Relaxed structures: MgRh2In

One point defect at a time was put into MgRh2In: In-on-Mg antisite; In-on-Rh antisite. The perfect cell has 32 atoms. Its lattice was held, and the atoms relaxed.

MgRh2In (P4/mmm), relaxed in PBEsol:
{"group": "P4/mmm", "cell": {"a": 4.418, "c": 3.158}, "sites": [["In", "1c", 0.5, 0.5, 0], ["Mg", "1a", 0, 0, 0], ["Rh", "2e", 0, 0.5, 0.5]]}

MgRh2In (P4/mmm), relaxed in r2SCAN+D3(BJ)-ATM:
{"group": "P4/mmm", "cell": {"a": 4.423, "c": 3.16}, "sites": [["In", "1c", 0.5, 0.5, 0], ["Mg", "1a", 0, 0, 0], ["Rh", "2e", 0, 0.5, 0.5]]}

A neutral In-on-Mg antisite in MgRh2In (P4/mmm), 32-atom cell, relaxed in r2SCAN:
{"group": "I4/mmm", "cell": {"a": 8.873, "c": 12.676}, "sites": [["In", "2a", 0, 0, 0], ["In", "8f", 0.25, 0.25, 0.25], ["In", "8h", 0.2469, 0.2469, 0.5], ["Mg", "2b", 0, 0, 0.5], ["Mg", "4c", 0, 0.5, 0], ["Mg", "4d", 0, 0.5, 0.25], ["Mg", "4e", 0, 0, 0.2512], ["Rh", "16n", 0, 0.2506, 0.3742], ["Rh", "16n", 0, 0.2506, 0.1245]]}

A neutral In-on-Mg antisite in MgRh2In (P4/mmm), 32-atom cell, relaxed in PBEsol:
{"group": "I4/mmm", "cell": {"a": 8.835, "c": 12.632}, "sites": [["In", "2a", 0, 0, 0], ["In", "8f", 0.25, 0.25, 0.25], ["In", "8h", 0.2469, 0.2469, 0.5], ["Mg", "2b", 0, 0, 0.5], ["Mg", "4c", 0, 0.5, 0], ["Mg", "4d", 0, 0.5, 0.25], ["Mg", "4e", 0, 0, 0.2511], ["Rh", "16n", 0, 0.2505, 0.1244], ["Rh", "16n", 0, 0.2506, 0.3742]]}

A neutral In-on-Rh antisite in MgRh2In (P4/mmm), 32-atom cell, relaxed in r2SCAN:
{"group": "Immm", "cell": {"a": 8.873, "b": 8.873, "c": 12.676}, "sites": [["In", "2a", 0, 0, 0], ["In", "8l", 0, 0.2478, 0.3762], ["In", "8l", 0, 0.2625, 0.1305], ["Mg", "8m", 0.2384, 0.5, 0.3686], ["Mg", "8m", 0.2482, 0, 0.3755], ["Rh", "2b", 0, 0.5, 0.5], ["Rh", "2c", 0, 0, 0.5], ["Rh", "2d", 0, 0.5, 0], ["Rh", "4i", 0, 0, 0.2441], ["Rh", "4j", 0, 0.5, 0.253], ["Rh", "8k", 0.25, 0.25, 0.25], ["Rh", "8n", 0.2442, 0.2434, 0]]}

A neutral In-on-Rh antisite in MgRh2In (P4/mmm), 32-atom cell, relaxed in PBEsol:
{"group": "Immm", "cell": {"a": 8.835, "b": 8.835, "c": 12.632}, "sites": [["In", "2a", 0, 0, 0], ["In", "8l", 0, 0.2479, 0.3761], ["In", "8l", 0, 0.2622, 0.1304], ["Mg", "8m", 0.2389, 0.5, 0.3688], ["Mg", "8m", 0.2484, 0, 0.3755], ["Rh", "2b", 0, 0.5, 0.5], ["Rh", "2c", 0, 0, 0.5], ["Rh", "2d", 0, 0.5, 0], ["Rh", "4i", 0, 0, 0.2445], ["Rh", "4j", 0, 0.5, 0.253], ["Rh", "8k", 0.25, 0.25, 0.25], ["Rh", "8n", 0.2444, 0.2437, 0]]}

A neutral In-on-Rh antisite in MgRh2In (P4/mmm), 32-atom cell, relaxed in r2SCAN+D3(BJ)-ATM:
{"group": "Immm", "cell": {"a": 8.847, "b": 8.847, "c": 12.638}, "sites": [["In", "2a", 0, 0, 0], ["In", "8l", 0, 0.2478, 0.3761], ["In", "8l", 0, 0.2624, 0.1304], ["Mg", "8m", 0.2385, 0.5, 0.3686], ["Mg", "8m", 0.2482, 0, 0.3755], ["Rh", "2b", 0, 0.5, 0.5], ["Rh", "2c", 0, 0, 0.5], ["Rh", "2d", 0, 0.5, 0], ["Rh", "4i", 0, 0, 0.2442], ["Rh", "4j", 0, 0.5, 0.2529], ["Rh", "8k", 0.25, 0.25, 0.25], ["Rh", "8n", 0.2443, 0.2434, 0]]}
